Relaxed structures: ScInN2

In ScInN2, every In atom was replaced by Al or Ga. Each began in the structure of ScInN2, and the atoms and the lattice relaxed within its symmetry.

ScInN2 (R-3m), relaxed in SCAN (VASP):
{"group": "R-3m", "cell": {"a": 3.257, "c": 15.65}, "sites": [["In", "3a", 0, 0, 0], ["N", "6c", 0, 0, 0.2462], ["Sc", "3b", 0, 0, 0.5]]}

ScGaN2 (R-3m), relaxed in SCAN (VASP):
{"group": "R-3m", "cell": {"a": 3.112, "c": 14.845}, "sites": [["Ga", "3a", 0, 0, 0], ["N", "6c", 0, 0, 0.2536], ["Sc", "3b", 0, 0, 0.5]]}
